Relaxed structures: CaF2

One point defect at a time was put into CaF2: F vacancy (11-fold site); F vacancy (4-fold site). The perfect cell has 54 atoms. Its lattice was held, and the atoms relaxed.

CaF2 (P-62m), relaxed in HSE06:
{"group": "P-62m", "cell": {"a": 6.036, "c": 3.52}, "sites": [["Ca", "1a", 0, 0, 0], ["Ca", "2d", "1/3", "2/3", 0.5], ["F", "3f", 0, 0.4102, 0], ["F", "3g", 0, 0.7414, 0.5]]}

CaF2 (P-62m), relaxed in PBEsol:
{"group": "P-62m", "cell": {"a": 5.985, "c": 3.482}, "sites": [["Ca", "1a", 0, 0, 0], ["Ca", "2d", "1/3", "2/3", 0.5], ["F", "3f", 0, 0.5896, 0], ["F", "3g", 0, 0.2581, 0.5]]}

A neutral F vacancy (11-fold site) in CaF2 (P-62m), 54-atom cell, spin-polarized, relaxed in HSE06:
53
Lattice="3.0181 -5.2275 -7.0394 -6.0362 0 -7.0394 3.0181 5.2275 -7.0394" pbc="T T T"
F -1.225 -2.151 -17.609
Ca 0.013 0 -17.605
F 2.475 0 -17.578
F -1.225 2.151 -17.609
F -1.562 0 -15.869
F -2.227 -3.878 -15.829
F 0.781 -1.341 -15.834
F 4.481 0 -15.845
F 0.781 1.341 -15.834
F -2.227 3.878 -15.829
F -1.283 -2.089 -14.083
Ca -0.02 0 -14.079
F 2.488 0 -14.076
Ca 6.011 0 -14.08
F -1.283 2.089 -14.083
F -2.223 -3.878 -12.333
Ca 0.008 -3.457 -12.267
Ca -3.021 -1.739 -12.348
Ca 3.018 -1.742 -12.318
F 0.78 -1.341 -12.317
F -1.563 0 -12.298
F 4.479 0 -12.31
F 0.78 1.341 -12.317
Ca -3.021 1.739 -12.348
Ca 3.018 1.742 -12.318
Ca 0.008 3.457 -12.267
F -2.223 3.878 -12.333
F 1.795 -3.078 -10.557
F -1.232 -2.15 -10.552
F -3.568 0 -10.577
Ca 0 0 -10.552
F 2.47 0 -10.561
F -1.232 2.15 -10.552
F 1.795 3.078 -10.557
Ca -3.015 -1.771 -8.851
Ca -3.015 1.771 -8.851
Ca -0.001 -3.487 -8.768
Ca 3.018 -1.74 -8.8
F 0.777 -1.35 -8.799
F -1.591 0 -8.786
F 0.777 1.35 -8.799
Ca 3.018 1.74 -8.8
Ca -0.001 3.487 -8.768
F 1.778 -3.088 -7.039
F -1.198 -2.178 -7.035
Ca -0.022 0 -7.039
F 2.474 0 -7.044
F -1.198 2.178 -7.035
F 1.778 3.088 -7.039
F 0.775 -1.348 -5.283
F -1.587 0 -5.287
F 0.775 1.348 -5.283
Ca 0.01 0 -3.52

A neutral F vacancy (11-fold site) in CaF2 (P-62m), 54-atom cell, spin-polarized, relaxed in PBEsol:
53
Lattice="2.9925 -5.1831 -6.9646 -5.9849 0 -6.9646 2.9925 5.1831 -6.9646" pbc="T T T"
F -1.217 -2.132 -17.422
Ca 0.015 0 -17.419
F 2.456 0 -17.392
F -1.217 2.132 -17.422
F -2.208 -3.849 -15.658
F 0.775 -1.325 -15.667
F -1.544 0 -15.698
F 4.446 0 -15.678
F 0.775 1.325 -15.667
F -2.208 3.849 -15.658
F -1.266 -2.076 -13.933
Ca -0.018 0 -13.929
F 2.47 0 -13.926
Ca 5.957 0 -13.93
F -1.266 2.076 -13.933
F -2.204 -3.848 -12.205
Ca -2.995 -1.725 -12.213
Ca 2.992 -1.727 -12.187
F 0.774 -1.324 -12.184
F -1.547 0 -12.17
F 4.444 0 -12.177
F 0.774 1.324 -12.184
Ca -2.995 1.725 -12.213
Ca 2.992 1.727 -12.187
F -2.204 3.848 -12.205
Ca 0.008 -3.424 -12.14
Ca 0.008 3.424 -12.14
F -3.536 0 -10.468
F 1.78 -3.051 -10.442
F -1.223 -2.131 -10.442
Ca -0.003 0 -10.439
F 2.45 0 -10.445
F -1.223 2.131 -10.442
F 1.78 3.051 -10.442
Ca -2.99 -1.76 -8.755
Ca -2.99 1.76 -8.755
Ca 0 -3.458 -8.679
Ca 2.992 -1.725 -8.706
F 0.766 -1.336 -8.704
F -1.581 0 -8.688
F 0.766 1.336 -8.704
Ca 2.992 1.725 -8.706
Ca 0 3.458 -8.679
F 1.762 -3.06 -6.964
F -1.195 -2.159 -6.96
Ca -0.022 0 -6.964
F 2.454 0 -6.97
F -1.195 2.159 -6.96
F 1.762 3.06 -6.964
F 0.766 -1.335 -5.227
F -1.576 0 -5.234
F 0.766 1.335 -5.227
Ca 0.009 0 -3.483

A neutral F vacancy (11-fold site) in CaF2 (P-62m), 54-atom cell, spin-polarized, relaxed in r2SCAN:
53
Lattice="3.0038 -5.2027 -6.9787 -6.0075 0 -6.9787 3.0038 5.2027 -6.9787" pbc="T T T"
F -1.225 -2.141 -17.457
Ca 0.013 0 -17.453
F -1.225 2.141 -17.457
F 2.468 0 -17.43
F -2.22 -3.863 -15.693
F 0.778 -1.33 -15.7
F -1.548 0 -15.726
F 4.463 0 -15.709
F 0.778 1.33 -15.7
F -2.22 3.863 -15.693
F -1.265 -2.092 -13.961
Ca -0.014 0 -13.957
F 2.48 0 -13.954
Ca 5.983 0 -13.958
F -1.265 2.092 -13.961
F -2.217 -3.863 -12.226
Ca 0.007 -3.439 -12.171
Ca -3.007 -1.731 -12.234
Ca 3.004 -1.733 -12.212
F 0.777 -1.329 -12.209
F -1.55 0 -12.197
F 4.461 0 -12.203
F 0.777 1.329 -12.209
Ca -3.007 1.731 -12.234
Ca 3.004 1.733 -12.212
Ca 0.007 3.439 -12.171
F -2.217 3.863 -12.226
F 1.783 -3.061 -10.463
F -1.23 -2.14 -10.464
F -3.547 0 -10.487
Ca -0.003 0 -10.461
F 2.462 0 -10.466
F -1.23 2.14 -10.464
F 1.783 3.061 -10.463
Ca -3.001 -1.764 -8.765
Ca -3.001 1.764 -8.765
Ca 0.001 -3.471 -8.702
Ca 3.003 -1.731 -8.724
F 0.769 -1.34 -8.722
F -1.579 0 -8.71
F 0.769 1.34 -8.722
Ca 3.003 1.731 -8.724
Ca 0.001 3.471 -8.702
F 1.768 -3.069 -6.979
F -1.204 -2.166 -6.975
Ca -0.019 0 -6.978
F 2.466 0 -6.983
F -1.204 2.166 -6.975
F 1.768 3.069 -6.979
F 0.769 -1.339 -5.238
F -1.574 0 -5.241
F 0.769 1.339 -5.238
Ca 0.007 0 -3.49

A neutral F vacancy (4-fold site) in CaF2 (P-62m), 54-atom cell, spin-polarized, relaxed in HSE06:
53
Lattice="3.0181 -5.2275 -7.0394 -6.0362 0 -7.0394 3.0181 5.2275 -7.0394" pbc="T T T"
Ca -0.001 0 -21.112
F -1.241 -2.15 -17.602
Ca 0 0 -17.603
F 2.5 0 -17.627
F -1.241 2.15 -17.602
F -2.234 -3.877 -15.829
F 0.788 -1.347 -15.844
F -1.557 0 -15.846
F 4.476 0 -15.826
F 0.788 1.347 -15.844
F -2.234 3.877 -15.829
F -1.243 -2.136 -14.091
Ca 0 0 -14.078
F 2.474 0 -14.076
F -1.243 2.136 -14.091
F -2.239 -3.874 -12.319
Ca 0.01 -3.498 -12.322
Ca -3.02 -1.741 -12.316
Ca 3.015 -1.744 -12.319
F 0.78 -1.354 -12.319
F -1.561 0 -12.32
F 4.474 0 -12.317
F 0.78 1.354 -12.319
Ca -3.02 1.741 -12.316
Ca 3.015 1.744 -12.319
Ca 0.01 3.498 -12.322
F -2.239 3.874 -12.319
F 1.772 -3.101 -10.563
F -3.562 0 -10.564
Ca -0.001 0 -10.562
F 2.476 0 -10.559
F 1.772 3.101 -10.563
F -1.245 -2.14 -10.55
F -1.245 2.14 -10.55
Ca 0.005 -3.484 -8.806
Ca -3.012 -1.746 -8.8
Ca 3.024 -1.741 -8.792
F 0.784 -1.355 -8.803
F -1.562 0 -8.805
F 0.784 1.355 -8.803
Ca -3.012 1.746 -8.8
Ca 3.024 1.741 -8.792
Ca 0.005 3.484 -8.806
F 1.776 -3.079 -7.032
F -1.247 -2.133 -7.038
F -3.537 0 -7.008
Ca -0.004 0 -7.046
F 2.479 0 -7.039
F -1.247 2.133 -7.038
F 1.776 3.079 -7.032
F 0.761 -1.341 -5.28
F 0.761 1.341 -5.28
Ca -0.002 0 -3.512

A neutral F vacancy (4-fold site) in CaF2 (P-62m), 54-atom cell, spin-polarized, relaxed in PBEsol:
53
Lattice="2.9925 -5.1831 -6.9646 -5.9849 0 -6.9646 2.9925 5.1831 -6.9646" pbc="T T T"
Ca -0.001 0 -20.887
F -1.232 -2.133 -17.414
Ca 0 0 -17.417
F 2.489 0 -17.449
F -1.232 2.133 -17.414
F -2.216 -3.847 -15.66
F 0.782 -1.332 -15.676
F -1.54 0 -15.678
F 4.439 0 -15.657
F 0.782 1.332 -15.676
F -2.216 3.847 -15.66
F -1.231 -2.119 -13.943
Ca 0 0 -13.929
F 2.455 0 -13.925
F -1.231 2.119 -13.943
F -2.221 -3.843 -12.188
Ca 0.011 -3.468 -12.19
Ca -2.995 -1.726 -12.184
Ca 2.989 -1.729 -12.189
F 0.773 -1.34 -12.187
F -1.545 0 -12.189
F 4.439 0 -12.186
F 0.773 1.34 -12.187
Ca -2.995 1.726 -12.184
Ca 2.989 1.729 -12.189
Ca 0.011 3.468 -12.19
F -2.221 3.843 -12.188
F 1.755 -3.075 -10.451
F -3.532 0 -10.453
F 1.755 3.075 -10.451
F -1.235 -2.124 -10.436
Ca -0.002 0 -10.45
F 2.457 0 -10.447
F -1.235 2.124 -10.436
Ca 0.006 -3.453 -8.711
Ca -2.987 -1.733 -8.706
Ca 2.998 -1.726 -8.7
F 0.776 -1.341 -8.71
F -1.548 0 -8.712
F 0.776 1.341 -8.71
Ca -2.987 1.733 -8.706
Ca 2.998 1.726 -8.7
Ca 0.006 3.453 -8.711
F 1.759 -3.052 -6.957
F -1.24 -2.112 -6.961
Ca -0.007 0 -6.971
F 2.458 0 -6.964
F -1.24 2.112 -6.961
F 1.759 3.052 -6.957
F -3.498 0 -6.926
F 0.749 -1.327 -5.224
F 0.749 1.327 -5.224
Ca -0.004 0 -3.476

A neutral F vacancy (4-fold site) in CaF2 (P-62m), 54-atom cell, spin-polarized, relaxed in r2SCAN:
53
Lattice="3.0038 -5.2027 -6.9787 -6.0075 0 -6.9787 3.0038 5.2027 -6.9787" pbc="T T T"
Ca 0.001 0 -20.931
F -1.236 -2.142 -17.451
Ca 0.002 0 -17.451
F 2.495 0 -17.473
F -1.236 2.142 -17.451
F -2.227 -3.863 -15.695
F 0.781 -1.336 -15.706
F -1.546 0 -15.71
F 4.457 0 -15.69
F 0.781 1.336 -15.706
F -2.227 3.863 -15.695
F -1.238 -2.13 -13.97
Ca -0.001 0 -13.957
F 2.466 0 -13.953
F -1.238 2.13 -13.97
F -2.227 -3.86 -12.213
Ca 0.015 -3.485 -12.215
Ca -3.005 -1.734 -12.211
Ca 3.002 -1.734 -12.212
F 0.774 -1.345 -12.212
F -1.549 0 -12.213
F 4.459 0 -12.211
F 0.774 1.345 -12.212
Ca -3.005 1.734 -12.211
Ca 3.002 1.734 -12.212
Ca 0.015 3.485 -12.215
F -2.227 3.86 -12.213
F 1.765 -3.079 -10.469
F -1.24 -2.134 -10.458
F -3.544 0 -10.473
Ca -0.002 0 -10.47
F 2.468 0 -10.47
F -1.24 2.134 -10.458
F 1.765 3.079 -10.469
Ca 0.003 -3.466 -8.726
Ca -3.001 -1.738 -8.726
Ca 3.008 -1.733 -8.719
F 0.777 -1.343 -8.726
F -1.552 0 -8.729
F 0.777 1.343 -8.726
Ca -3.001 1.738 -8.726
Ca 3.008 1.733 -8.719
Ca 0.003 3.466 -8.726
F 1.766 -3.062 -6.972
F -1.24 -2.128 -6.978
F -3.515 0 -6.952
Ca -0.009 0 -6.983
F 2.469 0 -6.977
F -1.24 2.128 -6.978
F 1.766 3.062 -6.972
F 0.754 -1.332 -5.235
F 0.754 1.332 -5.235
Ca -0.008 0 -3.485
